Triclinic Fe4AsP3Se4 from first principles

Fe4AsP3Se4 was derived from FePSe (P21/c) by replacing 25% of the P by As in an ordered pattern.

Structure relaxed by HSE06 in the program VASP. Relaxed separately: r2SCAN (VASP) and the machine-learned potential MACE-MPA-0.

Computing times, on virtual CPUs of a shared Intel Xeon server
Method | k-points | One run
HSE06 (VASP) | 3×3×3 | not given
r2SCAN (VASP) | 5×5×5 | not given
mBJ (VASP) | 5×5×5 | not given
TASK (GPAW) | 5×5×5 | 7.4 min on 4 CPUs
MACE-MPA-0 | n/a | under 1 s on 1 CPU
One run is the wall time to compute the 12-atom cell from scratch, at fixed geometry with those k-points, plus any analysis of its bands, orbitals and charges, which differs between methods. Semilocal runs correct the energies, forces and stresses of HSE06 (VASP) for a coarse k-mesh, and a single run's time leaves them out.

The properties listed below are for a state with no moment on Fe. The formation energy's elemental references include orthorhombic P. The HSE06 k-mesh is coarse, which can put its gap about 0.05 eV off.

The crystal is triclinic (P1). Its primitive cell in POSCAR format:
Fe4AsP3Se4
1.0
-2.212 -0.0168 -5.2536
0.0117 5.7235 0.0129
5.764 0.0121 0.0006
As P Fe Se
1 3 4 4
Direct
0.356 0.6352 0.1206
0.6454 0.3687 0.8781
0.6449 0.1307 0.3798
0.3547 0.8706 0.6202
0.2304 0.5037 0.7049
0.7735 0.4915 0.2917
0.768 0.0051 0.7893
0.2293 0.001 0.2121
0.163 0.1246 0.8144
0.8378 0.8759 0.187
0.8377 0.6227 0.6852
0.1593 0.3704 0.3166

At 0 K, MACE-MPA-0 finds no imaginary vibration at the zone centre. Its HSE06 energy of mixing from FePSe and FeAsSe in the P21/c structure is +9 meV/atom.

Band gap (eV): HSE06 gives 1.20, r2SCAN gives 0.32
Formation energy (eV/atom): HSE06 gives −0.062, r2SCAN gives −0.249, MACE-MPA-0 gives −0.368
Volume per atom (Å³): HSE06 gives 14.44, r2SCAN gives 14.75, MACE-MPA-0 gives 14.74
Bulk modulus (GPa): MACE-MPA-0 gives 144
Harmonic-mean electron mass (m_e): HSE06 gives 2.870, r2SCAN gives 1.877

In HSE06 the gap is indirect; the conduction edge is mainly Fe d.